Crystal record: MnFeGa (Pnma)

The starting structure is a calculated one from the Open Quantum Materials Database.

We optimised the atoms and lattice with plane-wave PBEsol, keeping the symmetry. For comparison we relaxed it with the hybrid HSE06 and the machine-learned potential SevenNet-l3i5.

Computing times, on virtual CPUs of a shared AMD EPYC server
Method | k-points | One run
PBEsol | 6×8×4 | 1.7 min on 1 CPU
r2SCAN | 6×8×4 | 83 s on 2 CPUs
HSE06 | 6×8×4 | 88 s on 16 CPUs
SevenNet-l3i5 | n/a | under 1 s on 1 CPU
PBEsol+DMFT (w2dynamics) | 8×8×6 | not given
One run is the wall time to compute the 12-atom cell from scratch, at fixed geometry with those k-points, plus any analysis of its bands, orbitals and charges, which differs between methods. DMFT's k-points and times are for primitive cells, which can have fewer atoms, and one run covers its bands and all the iterations of its loop.

The formation energy's elemental references include antiferromagnetic fcc Mn. HSE06 tends to make a metal's bands too wide and its moments too large, so a GGA is often nearer to measurement. Bulk MnFeGa was computed with parallel spins. At its relaxed geometry under PBEsol, the lower of two antiparallel starts ends about 55 meV per magnetic atom higher, and no other order was tried.

Property | Method and value
Formation energy (eV/atom) | PBEsol gives −0.072, SevenNet-l3i5 gives −0.102
Spin moment per atom (μB) | PBEsol gives 1.67, HSE06 gives 2.16
Volume per atom (Å³) | PBEsol gives 12.39, SevenNet-l3i5 gives 12.65
Bulk modulus (GPa) | PBEsol gives 154

It has no band gap in PBEsol, and the states at the Fermi level are mainly Mn d and Fe d. It has none in HSE06 either. Dynamical mean-field theory (PBEsol+DMFT in w2dynamics; U = 6.6 eV and J = 0.82 eV on Fe d; U = 6 eV and J = 0.76 eV on Mn d) describes the paramagnet at 600 K. Such results depend on U and J. The paramagnet is a bad metal, in which d electrons of Mn scatter too strongly to form quasiparticles, so it has no mass enhancement. It has unscreened d moments of up to 2.7 μB.

At 0 K, PBEsol finds no imaginary vibration at the zone centre, though SevenNet-l3i5 finds it unstable against strain.

data_MnFeGa
_symmetry_space_group_name_H-M 'Pnma'
_symmetry_Int_Tables_number 62
_cell_length_a 4.882
_cell_length_b 4.063
_cell_length_c 7.497
_cell_angle_alpha 90
_cell_angle_beta 90
_cell_angle_gamma 90
loop_
_atom_site_label
_atom_site_fract_x
_atom_site_fract_y
_atom_site_fract_z
Mn1 0.1159 0.25 0.8211
Fe1 0.1413 0.25 0.4788
Ga1 0.177 0.25 0.1494